Crystal record: Pb4Sn2S2TeSe3 (Cm)

This crystal was built from Pb2SnSTe2 (P3m1; itself made from PbTe by substitution) by replacing 75% of the Te by Se in an ordered pattern.

The geometry is from PBEsol (our DFT code, 420 eV cutoff) under symmetry constraints. Values from the hybrid HSE06 (our DFT code) and the machine-learned potential SevenNet-l3i5 follow a separate relaxation.

Computing times, on virtual CPUs of a shared AMD EPYC server
Method | k-points | One run
PBEsol (our DFT code) | 6×6×6 | 2.2 min on 2 CPUs
r2SCAN (VASP) | 6×6×6 | not given
HSE03 (our DFT code) | 3×3×3 | 82 s on 2 CPUs
HSE06 (our DFT code) | 4×4×4 | 2.3 min on 4 CPUs
SevenNet-l3i5 | n/a | under 1 s on 1 CPU
One run is the wall time to compute the 12-atom cell from scratch, at fixed geometry with those k-points, plus any analysis of its bands, orbitals and charges, which differs between methods. Semilocal runs correct the energies, forces and stresses of HSE06 (our DFT code) for a coarse k-mesh, and a single run's time leaves them out.

Spin-orbit coupling is left out of the properties listed below, though the crystal holds Pb and Te. The formation energy's elemental references include the S8 molecule. The HSE06 k-mesh is coarse, which can put its gap about 0.1 eV off.

The crystal is monoclinic (Cm). Its primitive cell in POSCAR format:
Pb4Sn2S2TeSe3
1.0
-4.27 0 0
0 7.3913 0.0037
2.135 -3.7009 -10.4622
S Sn Se Te Pb
2 2 3 1 4
Direct
0.3366 0.002 0.6731
0.8413 0.5096 0.6827
0.9103 0.2385 0.8206
0.4134 0.7511 0.8267
0.9957 0.9972 0.9914
0.4899 0.489 0.9799
0.1695 0.5029 0.339
0.6688 0.0025 0.3376
0.7575 0.7476 0.515
0.2611 0.2703 0.5222
0.0758 0.7327 0.1517
0.58 0.2567 0.16

Sn has 3 S at 2.90 to 2.91 and 3 Se at 2.97 to 3.01 Å.

Property | PBEsol | HSE06 | SevenNet-l3i5
Band gap (eV) | 0.04 | 0.64 | n/a
Formation energy (eV/atom) | −0.472 | −0.481 | −0.478
Volume per atom (Å³) | 27.51 | 28.94 | 29.15
Harmonic-mean electron mass (m_e) | n/a | 0.151 | n/a

The PBEsol gap is so narrow that the bands may be crossed or inverted.

Its PBEsol energy of mixing from Pb2SnSTe2 and Pb2SnSSe2 in the P3m1 structure is +8 meV/atom.